LiAuO (Fddd)

The starting structure is that of LiAuS (Fddd), with S replaced by O.

The geometry is from PBE (our DFT code, 420 eV cutoff) under symmetry constraints. Single-point runs followed with the hybrid HSE06@PBE (GPAW). Values from the machine-learned potential MACE-MPA-0 follow a separate relaxation.

Computing times, on virtual CPUs of a shared Intel Xeon (Granite Rapids) server
Method | k-points | One run
PBE (our DFT code) | 6×6×6 | 73 s on 1 CPU
r2SCAN (our DFT code) | 6×6×6 | 47 s on 1 CPU
HSE06@PBE (GPAW) | 3×3×3 | not given
MACE-MPA-0 | n/a | under 1 s on 1 CPU
One run is the wall time to compute the 12-atom cell from scratch, at fixed geometry with those k-points, plus any analysis of its bands, orbitals and charges, which differs between methods.

A machine-learned potential finds that this structure, once disturbed, distorts and gains at least 18 meV per atom. In PBE, the conduction edge lies off the points of symmetry and was only roughly located, which at times puts the electron mass 10% or more off.

The crystal is orthorhombic (Fddd). Its primitive cell in POSCAR format:
LiAuO
1.0
0 4.9056 -4.2983
3.7866 4.9056 0
3.7866 0 -4.2983
Li O Au
4 4 4
Direct
0.1272 0.1272 0.8728
0.8728 0.8728 0.1272
0.1228 0.1228 0.3772
0.3772 0.3772 0.1228
0.0494 0.4506 0.4506
0.7994 0.2006 0.2006
0.4506 0.0494 0.0494
0.2006 0.7994 0.7994
0.625 0.625 0.625
0.125 0.625 0.625
0.625 0.625 0.125
0.625 0.125 0.625

Property | Method and value
Band gap (eV) | PBE gives 0.71, HSE06@PBE gives 1.37
Formation energy (eV/atom) | PBE gives −0.916, MACE-MPA-0 gives −1.004
Volume per atom (Å³) | PBE gives 13.31, MACE-MPA-0 gives 13.17
Harmonic-mean electron mass (m_e) | PBE gives 1.378
Harmonic-mean hole mass (m_e) | PBE gives 0.35
Highest TO phonon at Γ (cm⁻¹) | PBE gives 495, MACE-MPA-0 gives 480

In PBE the gap is nearly direct; the valence edge is mainly Au d and O p; the conduction edge is mainly Au d and O p.

At 0 K, PBE finds it unstable, with imaginary vibration at the zone centre (down to 162i cm⁻¹).